Relaxed structures: SrYMg4Pt2

In SrYMg4Pt2, every Pt atom was replaced by Co, Pd or Ir. Each began in the structure of SrYMg4Pt2, and the atoms and the lattice relaxed within its symmetry.

SrYMg4Co2 (Amm2), relaxed in PBEsol:
{"group": "Amm2", "cell": {"a": 8.221, "b": 4.034, "c": 10.206}, "sites": [["Co", "2a", 0, 0, 0.7142], ["Co", "2b", 0.5, 0, 0.1865], ["Mg", "4c", 0.1949, 0, 0.2849], ["Mg", "4c", 0.3143, 0, 0.6011], ["Sr", "2a", 0, 0, 0.0001], ["Y", "2b", 0.5, 0, 0.88]]}

SrYMg4Co2 (Amm2), relaxed in HSE06 (doubtful: a missing or small moment may come from starting with too little spin, or none):
{"group": "Amm2", "cell": {"a": 8.352, "b": 3.991, "c": 10.515}, "sites": [["Co", "2a", 0, 0, 0.7169], ["Co", "2b", 0.5, 0, 0.1932], ["Mg", "4c", 0.1948, 0, 0.2811], ["Mg", "4c", 0.3188, 0, 0.6026], ["Sr", "2a", 0, 0, 0.001], ["Y", "2b", 0.5, 0, 0.8743]]}

SrYMg4Pd2 (Amm2), relaxed in PBEsol:
{"group": "Amm2", "cell": {"a": 8.314, "b": 4.181, "c": 10.476}, "sites": [["Mg", "4c", 0.1993, 0, 0.2899], ["Mg", "4c", 0.3107, 0, 0.5964], ["Pd", "2a", 0, 0, 0.7186], ["Pd", "2b", 0.5, 0, 0.1763], ["Sr", "2a", 0, 0, 0.0033], ["Y", "2b", 0.5, 0, 0.882]]}

SrYMg4Pd2 (Amm2), relaxed in HSE06:
{"group": "Amm2", "cell": {"a": 8.412, "b": 4.201, "c": 10.651}, "sites": [["Mg", "4c", 0.1999, 0, 0.2888], ["Mg", "4c", 0.3112, 0, 0.597], ["Pd", "2a", 0, 0, 0.7209], ["Pd", "2b", 0.5, 0, 0.1744], ["Sr", "2a", 0, 0, 0.0038], ["Y", "2b", 0.5, 0, 0.8822]]}

SrYMg4Ir2 (Amm2), relaxed in PBEsol:
{"group": "Amm2", "cell": {"a": 8.198, "b": 4.195, "c": 10.234}, "sites": [["Ir", "2a", 0, 0, 0.7114], ["Ir", "2b", 0.5, 0, 0.1838], ["Mg", "4c", 0.1922, 0, 0.283], ["Mg", "4c", 0.3113, 0, 0.6042], ["Sr", "2a", 0, 0, 0.999], ["Y", "2b", 0.5, 0, 0.8842]]}

SrYMg4Ir2 (Amm2), relaxed in HSE06:
{"group": "Amm2", "cell": {"a": 8.227, "b": 4.219, "c": 10.418}, "sites": [["Ir", "2a", 0, 0, 0.7113], ["Ir", "2b", 0.5, 0, 0.1859], ["Mg", "4c", 0.1912, 0, 0.279], ["Mg", "4c", 0.3129, 0, 0.6078], ["Sr", "2a", 0, 0, 0.9977], ["Y", "2b", 0.5, 0, 0.8843]]}

SrYMg4Co2 (Amm2), held on the lattice of SrYMg4Pt2, spin-polarized, relaxed in r2SCAN:
{"group": "Amm2", "cell": {"a": 8.266, "b": 4.215, "c": 10.576}, "sites": [["Co", "2a", 0, 0, 0.722], ["Co", "2b", 0.5, 0, 0.1758], ["Mg", "4c", 0.2007, 0, 0.2869], ["Mg", "4c", 0.3142, 0, 0.5983], ["Sr", "2a", 0, 0, 0.0018], ["Y", "2b", 0.5, 0, 0.8828]]}

SrYMg4Co2 (Amm2), held on the lattice of SrYMg4Pt2, spin-polarized, relaxed in PBEsol:
{"group": "Amm2", "cell": {"a": 8.238, "b": 4.189, "c": 10.43}, "sites": [["Co", "2a", 0, 0, 0.7135], ["Co", "2b", 0.5, 0, 0.1893], ["Mg", "4c", 0.1942, 0, 0.2824], ["Mg", "4c", 0.3157, 0, 0.6039], ["Sr", "2a", 0, 0, 0.9985], ["Y", "2b", 0.5, 0, 0.8791]]}

SrYMg4Co2 (Amm2), held on the lattice of SrYMg4Pt2, spin-polarized, relaxed in HSE06:
{"group": "Amm2", "cell": {"a": 8.308, "b": 4.207, "c": 10.602}, "sites": [["Co", "2a", 0, 0, 0.718], ["Co", "2b", 0.5, 0, 0.1773], ["Mg", "4c", 0.2014, 0, 0.2891], ["Mg", "4c", 0.3139, 0, 0.5968], ["Sr", "2a", 0, 0, 0.0002], ["Y", "2b", 0.5, 0, 0.8855]]}
